Relaxed structures: Ba2SrInO

In Ba2SrInO, every In atom was replaced by Al, Ga or Tl. Each began in the structure of Ba2SrInO, and the atoms and the lattice relaxed within its symmetry.

Ba2SrInO (P4/mmm), relaxed in PBEsol (our DFT code):
{"group": "P4/mmm", "cell": {"a": 5.472, "c": 5.058}, "sites": [["Ba", "2e", 0, 0.5, 0.5], ["In", "1c", 0.5, 0.5, 0], ["O", "1b", 0, 0, 0.5], ["Sr", "1a", 0, 0, 0]]}

Ba2SrInO (P4/mmm), relaxed in BLYP (VASP):
{"group": "P4/mmm", "cell": {"a": 5.719, "c": 5.162}, "sites": [["Ba", "2e", 0, 0.5, 0.5], ["In", "1c", 0.5, 0.5, 0], ["O", "1b", 0, 0, 0.5], ["Sr", "1a", 0, 0, 0]]}

Ba2SrInO (P4/mmm), relaxed in MS-PBEl (VASP):
{"group": "P4/mmm", "cell": {"a": 5.587, "c": 5.186}, "sites": [["Ba", "2e", 0, 0.5, 0.5], ["In", "1c", 0.5, 0.5, 0], ["O", "1b", 0, 0, 0.5], ["Sr", "1a", 0, 0, 0]]}

Ba2SrInO (P4/mmm), relaxed in LAK (VASP):
{"group": "P4/mmm", "cell": {"a": 5.684, "c": 5.145}, "sites": [["Ba", "2e", 0, 0.5, 0.5], ["In", "1c", 0.5, 0.5, 0], ["O", "1b", 0, 0, 0.5], ["Sr", "1a", 0, 0, 0]]}

Ba2SrInO (P4/mmm), relaxed in HSEsol (our DFT code):
{"group": "P4/mmm", "cell": {"a": 5.518, "c": 5.024}, "sites": [["Ba", "2e", 0, 0.5, 0.5], ["In", "1c", 0.5, 0.5, 0], ["O", "1b", 0, 0, 0.5], ["Sr", "1a", 0, 0, 0]]}

Ba2SrInO (P4/mmm), relaxed in HSE06 (our DFT code):
{"group": "P4/mmm", "cell": {"a": 5.613, "c": 5.062}, "sites": [["Ba", "2e", 0, 0.5, 0.5], ["In", "1c", 0.5, 0.5, 0], ["O", "1b", 0, 0, 0.5], ["Sr", "1a", 0, 0, 0]]}

Ba2SrInO (P4/mmm), relaxed in LDA (SIESTA):
{"group": "P4/mmm", "cell": {"a": 5.41, "c": 4.981}, "sites": [["Ba", "2e", 0, 0.5, 0.5], ["In", "1c", 0.5, 0.5, 0], ["O", "1b", 0, 0, 0.5], ["Sr", "1a", 0, 0, 0]]}

Ba2SrAlO (P4/mmm), relaxed in PBEsol (our DFT code):
{"group": "P4/mmm", "cell": {"a": 5.437, "c": 5.021}, "sites": [["Al", "1c", 0.5, 0.5, 0], ["Ba", "2e", 0, 0.5, 0.5], ["O", "1b", 0, 0, 0.5], ["Sr", "1a", 0, 0, 0]]}

Ba2SrAlO (P4/mmm), relaxed in BLYP (VASP):
{"group": "P4/mmm", "cell": {"a": 5.666, "c": 5.131}, "sites": [["Al", "1c", 0.5, 0.5, 0], ["Ba", "2e", 0, 0.5, 0.5], ["O", "1b", 0, 0, 0.5], ["Sr", "1a", 0, 0, 0]]}

Ba2SrAlO (P4/mmm), relaxed in MS-PBEl (VASP):
{"group": "P4/mmm", "cell": {"a": 5.58, "c": 5.11}, "sites": [["Al", "1c", 0.5, 0.5, 0], ["Ba", "2e", 0, 0.5, 0.5], ["O", "1b", 0, 0, 0.5], ["Sr", "1a", 0, 0, 0]]}

Ba2SrAlO (P4/mmm), relaxed in LAK (VASP):
{"group": "P4/mmm", "cell": {"a": 5.607, "c": 5.088}, "sites": [["Al", "1c", 0.5, 0.5, 0], ["Ba", "2e", 0, 0.5, 0.5], ["O", "1b", 0, 0, 0.5], ["Sr", "1a", 0, 0, 0]]}

Ba2SrAlO (P4/mmm), relaxed in HSE06 (our DFT code):
{"group": "P4/mmm", "cell": {"a": 5.565, "c": 5.029}, "sites": [["Al", "1c", 0.5, 0.5, 0], ["Ba", "2e", 0, 0.5, 0.5], ["O", "1b", 0, 0, 0.5], ["Sr", "1a", 0, 0, 0]]}

Ba2SrAlO (P4/mmm), relaxed in LDA (SIESTA):
{"group": "P4/mmm", "cell": {"a": 5.389, "c": 4.946}, "sites": [["Al", "1c", 0.5, 0.5, 0], ["Ba", "2e", 0, 0.5, 0.5], ["O", "1b", 0, 0, 0.5], ["Sr", "1a", 0, 0, 0]]}

Ba2SrGaO (P4/mmm), unstable to distortion according to a learned potential, relaxed in PBEsol (our DFT code):
{"group": "P4/mmm", "cell": {"a": 5.406, "c": 4.98}, "sites": [["Ba", "2e", 0, 0.5, 0.5], ["Ga", "1c", 0.5, 0.5, 0], ["O", "1b", 0, 0, 0.5], ["Sr", "1a", 0, 0, 0]]}

Ba2SrGaO (P4/mmm), unstable to distortion according to a learned potential, relaxed in BLYP (VASP):
{"group": "P4/mmm", "cell": {"a": 5.646, "c": 5.097}, "sites": [["Ba", "2e", 0, 0.5, 0.5], ["Ga", "1c", 0.5, 0.5, 0], ["O", "1b", 0, 0, 0.5], ["Sr", "1a", 0, 0, 0]]}

Ba2SrGaO (P4/mmm), unstable to distortion according to a learned potential, relaxed in MS-PBEl (VASP):
{"group": "P4/mmm", "cell": {"a": 5.515, "c": 5.111}, "sites": [["Ba", "2e", 0, 0.5, 0.5], ["Ga", "1c", 0.5, 0.5, 0], ["O", "1b", 0, 0, 0.5], ["Sr", "1a", 0, 0, 0]]}

Ba2SrGaO (P4/mmm), unstable to distortion according to a learned potential, relaxed in LAK (VASP):
{"group": "P4/mmm", "cell": {"a": 5.594, "c": 5.066}, "sites": [["Ba", "2e", 0, 0.5, 0.5], ["Ga", "1c", 0.5, 0.5, 0], ["O", "1b", 0, 0, 0.5], ["Sr", "1a", 0, 0, 0]]}

Ba2SrGaO (P4/mmm), unstable to distortion according to a learned potential, relaxed in HSE06 (our DFT code):
{"group": "P4/mmm", "cell": {"a": 5.534, "c": 4.998}, "sites": [["Ba", "2e", 0, 0.5, 0.5], ["Ga", "1c", 0.5, 0.5, 0], ["O", "1b", 0, 0, 0.5], ["Sr", "1a", 0, 0, 0]]}

Ba2SrGaO (P4/mmm), unstable to distortion according to a learned potential, relaxed in LDA (SIESTA):
{"group": "P4/mmm", "cell": {"a": 5.35, "c": 4.912}, "sites": [["Ba", "2e", 0, 0.5, 0.5], ["Ga", "1c", 0.5, 0.5, 0], ["O", "1b", 0, 0, 0.5], ["Sr", "1a", 0, 0, 0]]}

Ba2SrTlO (P4/mmm), relaxed in PBEsol (our DFT code):
{"group": "P4/mmm", "cell": {"a": 5.477, "c": 5.041}, "sites": [["Ba", "2e", 0, 0.5, 0.5], ["O", "1b", 0, 0, 0.5], ["Sr", "1a", 0, 0, 0], ["Tl", "1c", 0.5, 0.5, 0]]}

Ba2SrTlO (P4/mmm), relaxed in BLYP (VASP):
{"group": "P4/mmm", "cell": {"a": 5.738, "c": 5.146}, "sites": [["Ba", "2e", 0, 0.5, 0.5], ["O", "1b", 0, 0, 0.5], ["Sr", "1a", 0, 0, 0], ["Tl", "1c", 0.5, 0.5, 0]]}

Ba2SrTlO (P4/mmm), relaxed in MS-PBEl (VASP):
{"group": "P4/mmm", "cell": {"a": 5.582, "c": 5.179}, "sites": [["Ba", "2e", 0, 0.5, 0.5], ["O", "1b", 0, 0, 0.5], ["Sr", "1a", 0, 0, 0], ["Tl", "1c", 0.5, 0.5, 0]]}

Ba2SrTlO (P4/mmm), relaxed in LAK (VASP):
{"group": "P4/mmm", "cell": {"a": 5.703, "c": 5.124}, "sites": [["Ba", "2e", 0, 0.5, 0.5], ["O", "1b", 0, 0, 0.5], ["Sr", "1a", 0, 0, 0], ["Tl", "1c", 0.5, 0.5, 0]]}

Ba2SrTlO (P4/mmm), relaxed in HSEsol (our DFT code):
{"group": "P4/mmm", "cell": {"a": 5.515, "c": 5.009}, "sites": [["Ba", "2e", 0, 0.5, 0.5], ["O", "1b", 0, 0, 0.5], ["Sr", "1a", 0, 0, 0], ["Tl", "1c", 0.5, 0.5, 0]]}

Ba2SrTlO (P4/mmm), relaxed in HSE06 (our DFT code):
{"group": "P4/mmm", "cell": {"a": 5.616, "c": 5.044}, "sites": [["Ba", "2e", 0, 0.5, 0.5], ["O", "1b", 0, 0, 0.5], ["Sr", "1a", 0, 0, 0], ["Tl", "1c", 0.5, 0.5, 0]]}

Ba2SrTlO (P4/mmm), relaxed in LDA (SIESTA):
{"group": "P4/mmm", "cell": {"a": 5.412, "c": 4.968}, "sites": [["Ba", "2e", 0, 0.5, 0.5], ["O", "1b", 0, 0, 0.5], ["Sr", "1a", 0, 0, 0], ["Tl", "1c", 0.5, 0.5, 0]]}

Ba2SrAlO (P4/mmm), held on the lattice of Ba2SrInO, relaxed in r2SCAN (our DFT code):
{"group": "P4/mmm", "cell": {"a": 5.568, "c": 5.111}, "sites": [["Al", "1c", 0.5, 0.5, 0], ["Ba", "2e", 0, 0.5, 0.5], ["O", "1b", 0, 0, 0.5], ["Sr", "1a", 0, 0, 0]]}

Ba2SrAlO (P4/mmm), held on the lattice of Ba2SrInO, relaxed in PBEsol (our DFT code):
{"group": "P4/mmm", "cell": {"a": 5.472, "c": 5.058}, "sites": [["Al", "1c", 0.5, 0.5, 0], ["Ba", "2e", 0, 0.5, 0.5], ["O", "1b", 0, 0, 0.5], ["Sr", "1a", 0, 0, 0]]}

Ba2SrAlO (P4/mmm), held on the lattice of Ba2SrInO, relaxed in BLYP (VASP):
{"group": "P4/mmm", "cell": {"a": 5.719, "c": 5.162}, "sites": [["Al", "1c", 0.5, 0.5, 0], ["Ba", "2e", 0, 0.5, 0.5], ["O", "1b", 0, 0, 0.5], ["Sr", "1a", 0, 0, 0]]}

Ba2SrAlO (P4/mmm), held on the lattice of Ba2SrInO, relaxed in MS-PBEl (VASP):
{"group": "P4/mmm", "cell": {"a": 5.587, "c": 5.186}, "sites": [["Al", "1c", 0.5, 0.5, 0], ["Ba", "2e", 0, 0.5, 0.5], ["O", "1b", 0, 0, 0.5], ["Sr", "1a", 0, 0, 0]]}

Ba2SrAlO (P4/mmm), held on the lattice of Ba2SrInO, relaxed in LAK (VASP):
{"group": "P4/mmm", "cell": {"a": 5.684, "c": 5.145}, "sites": [["Al", "1c", 0.5, 0.5, 0], ["Ba", "2e", 0, 0.5, 0.5], ["O", "1b", 0, 0, 0.5], ["Sr", "1a", 0, 0, 0]]}

Ba2SrAlO (P4/mmm), held on the lattice of Ba2SrInO, relaxed in HSE06 (our DFT code):
{"group": "P4/mmm", "cell": {"a": 5.613, "c": 5.062}, "sites": [["Al", "1c", 0.5, 0.5, 0], ["Ba", "2e", 0, 0.5, 0.5], ["O", "1b", 0, 0, 0.5], ["Sr", "1a", 0, 0, 0]]}

Ba2SrAlO (P4/mmm), held on the lattice of Ba2SrInO, relaxed in LDA (SIESTA):
{"group": "P4/mmm", "cell": {"a": 5.41, "c": 4.981}, "sites": [["Al", "1c", 0.5, 0.5, 0], ["Ba", "2e", 0, 0.5, 0.5], ["O", "1b", 0, 0, 0.5], ["Sr", "1a", 0, 0, 0]]}
